Relaxed structures: Co2PtNi4

In Co2PtNi4, every Ni atom was replaced by Al, Fe or Cu. Each began in the structure of Co2PtNi4, and the atoms and the lattice relaxed within its symmetry.

Co2PtNi4 (Imm2), spin-polarized, relaxed in r2SCAN:
{"group": "Imm2", "cell": {"a": 2.544, "b": 3.548, "c": 17.706}, "sites": [["Co", "2a", 0, 0, 0.576], ["Co", "2a", 0, 0, 0.8493], ["Ni", "2a", 0, 0, 0.0084], ["Ni", "2a", 0, 0, 0.1447], ["Ni", "2a", 0, 0, 0.2809], ["Ni", "2a", 0, 0, 0.7129], ["Pt", "2a", 0, 0, 0.428]]}

Co2PtFe4 (I4mm), spin-polarized, relaxed in r2SCAN:
{"group": "I4mm", "cell": {"a": 2.856, "c": 20.852}, "sites": [["Co", "2a", 0, 0, 0.5752], ["Co", "2a", 0, 0, 0.8471], ["Fe", "2a", 0, 0, 0.0093], ["Fe", "2a", 0, 0, 0.144], ["Fe", "2a", 0, 0, 0.283], ["Fe", "2a", 0, 0, 0.7125], ["Pt", "2a", 0, 0, 0.4289]]}

Co2PtCu4 (Imm2), spin-polarized, relaxed in r2SCAN:
{"group": "Imm2", "cell": {"a": 2.627, "b": 3.598, "c": 17.963}, "sites": [["Co", "2a", 0, 0, 0.5737], ["Co", "2a", 0, 0, 0.8541], ["Cu", "2a", 0, 0, 0.0056], ["Cu", "2a", 0, 0, 0.1437], ["Cu", "2a", 0, 0, 0.2817], ["Cu", "2a", 0, 0, 0.7138], ["Pt", "2a", 0, 0, 0.4274]]}

Co2PtCu4 (Imm2), held on the lattice of Co2PtNi4, spin-polarized, relaxed in PBEsol:
{"group": "Imm2", "cell": {"a": 2.54, "b": 3.497, "c": 17.631}, "sites": [["Co", "2a", 0, 0, 0.5738], ["Co", "2a", 0, 0, 0.8538], ["Cu", "2a", 0, 0, 0.0064], ["Cu", "2a", 0, 0, 0.1432], ["Cu", "2a", 0, 0, 0.2821], ["Cu", "2a", 0, 0, 0.7134], ["Pt", "2a", 0, 0, 0.4273]]}

Co2PtCu4 (Imm2), held on the lattice of Co2PtNi4, spin-polarized, relaxed in r2SCAN:
{"group": "Imm2", "cell": {"a": 2.544, "b": 3.548, "c": 17.706}, "sites": [["Co", "2a", 0, 0, 0.5739], ["Co", "2a", 0, 0, 0.8535], ["Cu", "2a", 0, 0, 0.0063], ["Cu", "2a", 0, 0, 0.1437], ["Cu", "2a", 0, 0, 0.2816], ["Cu", "2a", 0, 0, 0.7137], ["Pt", "2a", 0, 0, 0.4273]]}
